Relaxed structures: SrHfO3

One point defect at a time was put into SrHfO3: Hf-on-Sr antisite; Sr-on-Hf antisite. The perfect cell has 40 atoms. Its lattice was held, and the atoms relaxed.

SrHfO3 (R-3c), relaxed in r2SCAN+D3(BJ):
{"group": "R-3c", "cell": {"a": 5.787, "c": 14.061}, "sites": [["Hf", "6b", 0, 0, 0], ["O", "18e", 0, 0.4364, 0.75], ["Sr", "6a", 0, 0, 0.25]]}

A neutral Hf-on-Sr antisite in SrHfO3 (R-3c), 40-atom cell, relaxed in r2SCAN:
{"group": "R32", "cell": {"a": 11.602, "c": 14.1}, "sites": [["Hf", "3a", 0, 0, 0], ["Hf", "6c", 0, 0, 0.2403], ["Hf", "18f", 0.0006, 0.4994, 0.2482], ["O", "9d", 0, 0.2781, 0], ["O", "9d", 0, 0.8202, 0], ["O", "9e", 0, 0.2163, 0.5], ["O", "9e", 0, 0.7104, 0.5], ["O", "18f", 0.0521, 0.8812, 0.6655], ["O", "18f", 0.0559, 0.1836, 0.1819], ["Sr", "3b", 0, 0, 0.5], ["Sr", "9d", 0, 0.4959, 0], ["Sr", "9e", 0, 0.4951, 0.5]]}

A neutral Hf-on-Sr antisite in SrHfO3 (R-3c), 40-atom cell, relaxed in PBEsol:
{"group": "R32", "cell": {"a": 11.558, "c": 14.04}, "sites": [["Hf", "3a", 0, 0, 0], ["Hf", "6c", 0, 0, 0.2406], ["Hf", "18f", 0.0007, 0.4997, 0.2482], ["O", "9d", 0, 0.2788, 0], ["O", "9d", 0, 0.8212, 0], ["O", "9e", 0, 0.2152, 0.5], ["O", "9e", 0, 0.7087, 0.5], ["O", "18f", 0.0508, 0.8803, 0.6653], ["O", "18f", 0.055, 0.1841, 0.1824], ["Sr", "3b", 0, 0, 0.5], ["Sr", "9d", 0, 0.4957, 0], ["Sr", "9e", 0, 0.4946, 0.5]]}

A neutral Hf-on-Sr antisite in SrHfO3 (R-3c), 40-atom cell, relaxed in r2SCAN+D3(BJ):
{"group": "R32", "cell": {"a": 11.575, "c": 14.061}, "sites": [["Hf", "3a", 0, 0, 0], ["Hf", "6c", 0, 0, 0.2402], ["Hf", "18f", 0.0007, 0.4996, 0.2483], ["O", "9d", 0, 0.2781, 0], ["O", "9d", 0, 0.82, 0], ["O", "9e", 0, 0.216, 0.5], ["O", "9e", 0, 0.7101, 0.5], ["O", "18f", 0.0518, 0.8811, 0.6656], ["O", "18f", 0.0557, 0.1838, 0.1819], ["Sr", "3b", 0, 0, 0.5], ["Sr", "9d", 0, 0.4958, 0], ["Sr", "9e", 0, 0.495, 0.5]]}

A neutral Sr-on-Hf antisite in SrHfO3 (R-3c), 40-atom cell, spin-polarized, relaxed in r2SCAN:
{"group": "R-3", "cell": {"a": 11.602, "c": 14.1}, "sites": [["Hf", "3b", 0, 0, 0.5], ["Hf", "9d", 0, 0.5, 0.5], ["Hf", "9e", 0, 0.5, 0], ["O", "18f", 0.0112, 0.7867, 0.2398], ["O", "18f", 0.0157, 0.7274, 0.7335], ["O", "18f", 0.0305, 0.8572, 0.9043], ["O", "18f", 0.0725, 0.169, 0.4189], ["Sr", "3a", 0, 0, 0], ["Sr", "6c", 0, 0, 0.2393], ["Sr", "18f", 0.0147, 0.503, 0.2515]]}

A neutral Sr-on-Hf antisite in SrHfO3 (R-3c), 40-atom cell, spin-polarized, relaxed in PBEsol:
{"group": "R-3", "cell": {"a": 11.558, "c": 14.04}, "sites": [["Hf", "3b", 0, 0, 0.5], ["Hf", "9d", 0, 0.5, 0.5], ["Hf", "9e", 0, 0.5, 0], ["O", "18f", 0.0107, 0.7879, 0.2402], ["O", "18f", 0.0159, 0.7257, 0.7333], ["O", "18f", 0.0288, 0.8565, 0.9037], ["O", "18f", 0.0704, 0.1694, 0.4193], ["Sr", "3a", 0, 0, 0], ["Sr", "6c", 0, 0, 0.238], ["Sr", "18f", 0.015, 0.5034, 0.2515]]}

A neutral Sr-on-Hf antisite in SrHfO3 (R-3c), 40-atom cell, spin-polarized, relaxed in r2SCAN+D3(BJ):
{"group": "R-3", "cell": {"a": 11.575, "c": 14.061}, "sites": [["Hf", "3b", 0, 0, 0.5], ["Hf", "9d", 0, 0.5, 0.5], ["Hf", "9e", 0, 0.5, 0], ["O", "18f", 0.0113, 0.7871, 0.2396], ["O", "18f", 0.0157, 0.7272, 0.7335], ["O", "18f", 0.0303, 0.857, 0.9047], ["O", "18f", 0.0721, 0.1689, 0.4189], ["Sr", "3a", 0, 0, 0], ["Sr", "6c", 0, 0, 0.2397], ["Sr", "18f", 0.0147, 0.5029, 0.2515]]}
